CoPb3Bi (P42/mnm)

The starting structure is that of PtPb3Bi (P42/mnm), with Pt replaced by Co.

VASP relaxed the atoms and the lattice in PBE, with PBE PAW potentials (Co, Pb_d, Bi), a 520 eV cutoff, Gaussian smearing of 0.1 eV and 3×3×6 k-points along the computed cell's own vectors. The spins are collinear and spin–orbit coupling is left out, so no moment has an orbital part. An atom's moment is the part within a sphere round it, so the atoms' moments needn't add up to the cell's. In a test, such moments on V to Ni lay typically 0.2 to 0.4 μB from measured ordered moments. In a test, a search of spin orders like the one below ended with antiparallel spins for three in four known antiferromagnets, and with parallel ones for seven in eight ferromagnets.

Computing times, on virtual CPUs of a shared server
Method | k-points | Work | Runs | Total CPU time
PBE (VASP) | 3×3×6 | 1 cell of 20 atoms, relaxed | 7 | 7.5 h
A total includes any relaxation, mostly from another method's geometry, and further runs for band edges, spin states, other properties or references, whose cells and meshes can differ.

The PBE formation energy is against the pure elements, each relaxed by the same method, and has no fitted corrections. In a test on known compounds, such values lay typically 0.05 eV per atom from measured enthalpies, and over 0.18 in one case of ten.

The crystal is tetragonal (P42/mnm). Its 20-atom cell in JSON:
{"lattice_angstrom": [[11.4139, 0.0, 0.0], [0.0, 11.4139, 0.0], [0.0, 0.0, 4.1316]], "species": ["Co", "Co", "Co", "Co", "Pb", "Pb", "Pb", "Pb", "Pb", "Pb", "Pb", "Pb", "Pb", "Pb", "Pb", "Pb", "Bi", "Bi", "Bi", "Bi"], "fractional": [[0.0746, 0.9254, 0.5], [0.5746, 0.5746, 0.0], [0.9254, 0.0746, 0.5], [0.4254, 0.4254, 0.0], [0.9989, 0.6767, 0.5], [0.5011, 0.1767, 0.0], [0.4989, 0.8233, 0.0], [0.8968, 0.8968, 0.0], [0.1767, 0.5011, 0.0], [0.3968, 0.6032, 0.5], [0.1032, 0.1032, 0.0], [0.0011, 0.3233, 0.5], [0.6767, 0.9989, 0.5], [0.8233, 0.4989, 0.0], [0.3233, 0.0011, 0.5], [0.6032, 0.3968, 0.5], [0.309, 0.309, 0.5], [0.191, 0.809, 0.0], [0.691, 0.691, 0.5], [0.809, 0.191, 0.0]]}

Spin moments in μB, in the same order of atoms:
PBE: 1.06 1.06 1.06 1.06 −0.01 −0.01 −0.01 −0.02 −0.01 −0.02 −0.02 −0.01 −0.01 −0.01 −0.01 −0.02 −0.06 −0.06 −0.06 −0.06

Net spin moment of the 20-atom cell: PBE gives 3.58 μB
Formation energy: PBE gives 0.132 eV/atom
Volume: PBE gives 26.91 Å³ per atom

In PBE the state given has parallel spins, and no gap or one of under 0.1 eV. Its spins started with sizes of 2.5 μB on Co. The crystal was first relaxed from a start with parallel spins, and two other patterns of signs were then tried at that geometry. The first state is the one given. The nearest other had antiparallel spins that cancel, and lay 8 meV per atom of Co above it. So small a difference leaves the true order open. The relaxation kept the symmetry of the atoms and their starting spins. Any distortions of under 0.02 Å were then averaged out.

As the formation energy is positive, the crystal is unstable against its elements in this method.